BaMgAg (P4/nmm)

BaMgAg was built from BaMgAu (P4/nmm) by replacing Au by Ag.

Method
Structure relaxed by r2SCAN in our DFT code. Relaxed separately: PBEsol (our DFT code).

Computing times, on virtual CPUs of a shared AMD EPYC server
Method | k-points | One run
r2SCAN (our DFT code) | 8×8×4 | 43 s on 1 CPU
PBEsol (our DFT code) | 8×8×4 | 28 s on 1 CPU
r2SCAN+rVV10 (VASP) | 8×8×4 | not given
v2-sregTM (VASP) | 8×8×4 | not given
HSE06 (our DFT code) | 7×7×3 | 34 s on 4 CPUs
HSEsol (our DFT code) | 7×7×3 | 36 s on 4 CPUs
One run is the wall time to compute the 6-atom cell from scratch, at fixed geometry with those k-points, plus any analysis of its bands, orbitals and charges, which differs between methods.

The plasma energy is the unscreened one, from the bands' slopes on the Fermi surface, which was sampled on a fine grid of its own, and not on the k-mesh. It is not the plasmon's energy, which is shifted by transitions between bands. Among metals that have been measured, Drude fits to optical data mostly come within 10% of such values for simple and noble metals. They are up to about 40% lower for transition metals and their compounds, and lower still for strongly correlated ones. The mean over directions is a root mean square, and can be far from the value in any one direction: here the values in the basal plane and along c differ by a factor of up to 2.0. The resistivity is only the part that phonons cause in a perfect, ordered crystal, by the Boltzmann equation with harmonic phonons and no thermal expansion. In tests, half of 74 compounds measured 1.1 to 2 times r2SCAN's value, or 1.2 to 2.1 times PBEsol's, in part from their defects. A quarter measured more, carbides often several times as much, and a few about a third less than was computed. The mean over directions is the inverse of the mean conductivity, and is near a polycrystal's value.

Structure
The crystal is tetragonal (P4/nmm). Its primitive cell in POSCAR format:
BaMgAg
1.0
4.7176 0 0
0 4.7176 0
0 0 8.5973
Mg Ba Ag
2 2 2
Direct
0 0 0
0.5 0.5 0
0.5 0 0.3336
0 0.5 0.6664
0.5 0 0.8069
0 0.5 0.1931

Stability
At 0 K, r2SCAN finds no imaginary vibration in a supercell of 108 atoms.

Properties
Property | r2SCAN | PBEsol
Formation energy (eV/atom) | −0.188 | −0.198
Volume per atom (Å³) | 31.89 | 30.16
Resistivity from phonons at 300 K (mean over directions), in μΩ cm | 39.8 | 35.7
Drude plasma energy (mean over directions), in eV | 4.09 | 3.98

It has no band gap in r2SCAN. It has none in HSE06 or HSEsol either. The machine-learned potential PET-OMAD-S has no result, as it relaxes the parent to another structure.